Computed properties of Zn2GeSnN4 (Pc)

This crystal was built from Zn2GeSiN4 (Pc; itself made from ZnGeN2 by substitution) by replacing Si by Sn.

We optimised the atoms and lattice with plane-wave PBE in our DFT code, keeping the symmetry. We then ran the hybrid HSE06 (VASP) on the result.

Computing times, on virtual CPUs of a shared Intel Xeon (Granite Rapids) server
Method | k-points | One run
PBE (our DFT code) | 5×4×5 | 4.9 min on 1 CPU
HSE06 (VASP) | 3×2×3 | not given
One run is the wall time to compute the 16-atom cell from scratch, at fixed geometry with those k-points, plus any analysis of its bands, orbitals and charges, which differs between methods.

{"space_group": "Pc (No. 7)", "abc_angstrom": [5.396, 6.666, 5.697], "angles": [90, 90.06, 90], "sites": [["N", "2a", 0.3849, 0.1071, 0.0983], ["N", "2a", 0.8801, 0.628, 0.422], ["N", "2a", 0.3871, 0.6436, 0.0628], ["N", "2a", 0.8498, 0.1186, 0.4155], ["Sn", "2a", 0.9994, 0.6337, 0.0796], ["Zn", "2a", 0.9995, 0.1201, 0.0865], ["Zn", "2a", 0.5004, 0.6304, 0.4184], ["Ge", "2a", 0.5008, 0.1171, 0.4168]]}

Zn has 4 N at 2.03 to 2.12 Å; Sn has 4 N at 2.05 to 2.10 Å; Ge has 4 N at 1.88 to 1.92 Å.

Band gap (eV): PBE gives 0.69, HSE06 gives 1.90
Formation energy (eV/atom): PBE gives −0.026
Volume per atom (Å³): PBE gives 12.81

In PBE the gap is direct; the valence edge is mainly N p.

At 0 K, PBE finds no imaginary vibration at the zone centre.